Monoclinic Pb3WO6 from first principles

This crystal was built from Ca3WO6 (C2/m) by replacing Ca by Pb.

Our DFT code relaxed the cell in HSE06, with our DFT code's soft PAW datasets, plane waves to 420 eV, Gaussian smearing of 0.02 eV. That geometry also served for G0W0@PBE (VASP). A copy was also relaxed with r2SCAN (our DFT code) and the machine-learned potential MACE-MPA-0.

Computing times, on virtual CPUs of a shared AMD EPYC server
Method | k-points | One run
HSE06 (our DFT code) | 5×5×5 | 86 s on 2 CPUs
r2SCAN (our DFT code) | 5×5×5 | 73 s on 1 CPU
OFR2 (VASP) | 5×5×5 | not given
r2SCAN+rVV10 (VASP) | 5×5×5 | not given
HSEsol (our DFT code) | 3×3×3 | 45 s on 1 CPU
G0W0@PBE (VASP) | 4×4×4 | not given
MACE-MPA-0 | n/a | under 1 s on 1 CPU
One run is the wall time to compute the 10-atom cell from scratch, at fixed geometry with those k-points, plus any analysis of its bands, orbitals and charges, which differs between methods. Semilocal runs correct the energies, forces and stresses of HSEsol (our DFT code) for a coarse k-mesh, and a single run's time leaves them out.

A machine-learned potential finds that this structure, once disturbed, distorts and gains at least 13 meV per atom. The G0W0@PBE gap is rough, as its basis and k-mesh aren't fully converged. Spin-orbit coupling is left out of the properties listed below, though the crystal holds Pb and W.

{"space_group": "C2/m (No. 12)", "abc_angstrom": [9.977, 5.789, 6.385], "angles": [90, 122.06, 90], "sites": [["O", "4i", 0.2995, 0, 0.2108], ["O", "8j", 0.0729, 0.2631, 0.365], ["Pb", "2a", 0, 0, 0], ["Pb", "4i", 0.2384, 0, 0.6897], ["W", "2d", 0, 0.5, 0.5]]}

W has 6 O at 1.87 to 1.95 Å.

Property | Method and value
Band gap (eV) | HSE06 gives 2.68, G0W0@PBE gives 2.35, r2SCAN gives 1.87
Formation energy (eV/atom) | HSE06 gives −1.464, r2SCAN gives −1.683
Volume per atom (Å³) | HSE06 gives 15.63, r2SCAN gives 15.52, MACE-MPA-0 gives 16.35
Bulk modulus (GPa) | MACE-MPA-0 gives 74
Harmonic-mean electron mass (m_e) | r2SCAN gives 0.631
Harmonic-mean hole mass (m_e) | r2SCAN gives 0.57

In HSE06 the gap is direct.

At 0 K, HSE06 finds it unstable, with imaginary vibration at the zone centre (down to 81i cm⁻¹).